Relaxed structures: TiAuAl2

One point defect at a time was put into TiAuAl2: Al vacancy; Ti vacancy; Au vacancy. The perfect cell has 32 atoms. Its lattice was held, and the atoms relaxed.

TiAuAl2 (P4/mmm), relaxed in r2SCAN+SOC:
{"group": "P4/mmm", "cell": {"a": 4.042, "c": 3.83}, "sites": [["Al", "2e", 0, 0.5, 0.5], ["Au", "1c", 0.5, 0.5, 0], ["Ti", "1a", 0, 0, 0]]}

A neutral Al vacancy in TiAuAl2 (P4/mmm), 32-atom cell, relaxed in r2SCAN:
{"group": "Immm", "cell": {"a": 8.1, "b": 8.1, "c": 15.324}, "sites": [["Al", "2a", 0, 0, 0], ["Al", "2c", 0, 0, 0.5], ["Al", "2d", 0, 0.5, 0], ["Al", "4i", 0, 0, 0.2497], ["Al", "4j", 0, 0.5, 0.2509], ["Al", "8k", 0.25, 0.25, 0.25], ["Al", "8n", 0.242, 0.2523, 0.5], ["Au", "8l", 0, 0.2491, 0.1257], ["Au", "8l", 0, 0.251, 0.3745], ["Ti", "8m", 0.2473, 0.5, 0.3767], ["Ti", "8m", 0.2498, 0.5, 0.1248]]}

A neutral Al vacancy in TiAuAl2 (P4/mmm), 32-atom cell, relaxed in PBEsol:
{"group": "Immm", "cell": {"a": 8.078, "b": 8.078, "c": 15.239}, "sites": [["Al", "2a", 0, 0, 0], ["Al", "2c", 0, 0, 0.5], ["Al", "2d", 0, 0.5, 0], ["Al", "4i", 0, 0, 0.25], ["Al", "4j", 0, 0.5, 0.2507], ["Al", "8k", 0.25, 0.25, 0.25], ["Al", "8n", 0.2413, 0.2536, 0.5], ["Au", "8l", 0, 0.2493, 0.1254], ["Au", "8l", 0, 0.2518, 0.3748], ["Ti", "8m", 0.2479, 0.5, 0.376], ["Ti", "8m", 0.2498, 0.5, 0.1247]]}

A neutral Al vacancy in TiAuAl2 (P4/mmm), 32-atom cell, relaxed in r2SCAN+SOC:
{"group": "Immm", "cell": {"a": 8.084, "b": 8.084, "c": 15.32}, "sites": [["Al", "2b", 0, 0.5, 0.5], ["Al", "2c", 0, 0, 0.5], ["Al", "2d", 0, 0.5, 0], ["Al", "4i", 0, 0, 0.2492], ["Al", "4j", 0, 0.5, 0.2504], ["Al", "8k", 0.25, 0.25, 0.25], ["Al", "8n", 0.2416, 0.2474, 0], ["Au", "8l", 0, 0.2493, 0.1257], ["Au", "8l", 0, 0.251, 0.3744], ["Ti", "8m", 0.2469, 0, 0.1233], ["Ti", "8m", 0.2497, 0, 0.3752]]}

A neutral Ti vacancy in TiAuAl2 (P4/mmm), 32-atom cell, relaxed in r2SCAN:
{"group": "I4/mmm", "cell": {"a": 8.1, "c": 15.324}, "sites": [["Al", "16n", 0, 0.244, 0.1205], ["Al", "16n", 0, 0.2512, 0.3739], ["Au", "8f", 0.25, 0.25, 0.25], ["Au", "8h", 0.2496, 0.2496, 0], ["Ti", "2b", 0, 0, 0.5], ["Ti", "4c", 0, 0.5, 0], ["Ti", "4d", 0, 0.5, 0.25], ["Ti", "4e", 0, 0, 0.2492]]}

A neutral Ti vacancy in TiAuAl2 (P4/mmm), 32-atom cell, relaxed in PBEsol:
{"group": "I4/mmm", "cell": {"a": 8.078, "c": 15.239}, "sites": [["Al", "16n", 0, 0.244, 0.1206], ["Al", "16n", 0, 0.2515, 0.3739], ["Au", "8f", 0.25, 0.25, 0.25], ["Au", "8h", 0.25, 0.25, 0], ["Ti", "2b", 0, 0, 0.5], ["Ti", "4c", 0, 0.5, 0], ["Ti", "4d", 0, 0.5, 0.25], ["Ti", "4e", 0, 0, 0.2496]]}

A neutral Ti vacancy in TiAuAl2 (P4/mmm), 32-atom cell, relaxed in r2SCAN+SOC:
{"group": "I4/mmm", "cell": {"a": 8.084, "c": 15.32}, "sites": [["Al", "16n", 0, 0.2439, 0.1203], ["Al", "16n", 0, 0.2512, 0.3739], ["Au", "8f", 0.25, 0.25, 0.25], ["Au", "8h", 0.2499, 0.2499, 0.5], ["Ti", "2b", 0, 0, 0.5], ["Ti", "4c", 0, 0.5, 0], ["Ti", "4d", 0, 0.5, 0.25], ["Ti", "4e", 0, 0, 0.2492]]}

A neutral Au vacancy in TiAuAl2 (P4/mmm), 32-atom cell, relaxed in r2SCAN:
{"group": "I4/mmm", "cell": {"a": 8.1, "c": 15.324}, "sites": [["Al", "16n", 0, 0.2477, 0.3761], ["Al", "16n", 0, 0.2501, 0.1246], ["Au", "2a", 0, 0, 0], ["Au", "4c", 0, 0.5, 0], ["Au", "4d", 0, 0.5, 0.25], ["Au", "4e", 0, 0, 0.2487], ["Ti", "8f", 0.25, 0.25, 0.25], ["Ti", "8h", 0.2474, 0.2474, 0.5]]}

A neutral Au vacancy in TiAuAl2 (P4/mmm), 32-atom cell, relaxed in PBEsol:
{"group": "I4/mmm", "cell": {"a": 8.078, "c": 15.239}, "sites": [["Al", "16n", 0, 0.2472, 0.3764], ["Al", "16n", 0, 0.2504, 0.1246], ["Au", "2a", 0, 0, 0], ["Au", "4c", 0, 0.5, 0], ["Au", "4d", 0, 0.5, 0.25], ["Au", "4e", 0, 0, 0.2486], ["Ti", "8f", 0.25, 0.25, 0.25], ["Ti", "8h", 0.2476, 0.2476, 0.5]]}

A neutral Au vacancy in TiAuAl2 (P4/mmm), 32-atom cell, relaxed in r2SCAN+SOC:
{"group": "I4/mmm", "cell": {"a": 8.084, "c": 15.32}, "sites": [["Al", "16n", 0, 0.248, 0.376], ["Al", "16n", 0, 0.25, 0.1246], ["Au", "2a", 0, 0, 0], ["Au", "4c", 0, 0.5, 0], ["Au", "4d", 0, 0.5, 0.25], ["Au", "4e", 0, 0, 0.2488], ["Ti", "8f", 0.25, 0.25, 0.25], ["Ti", "8h", 0.2477, 0.2477, 0.5]]}
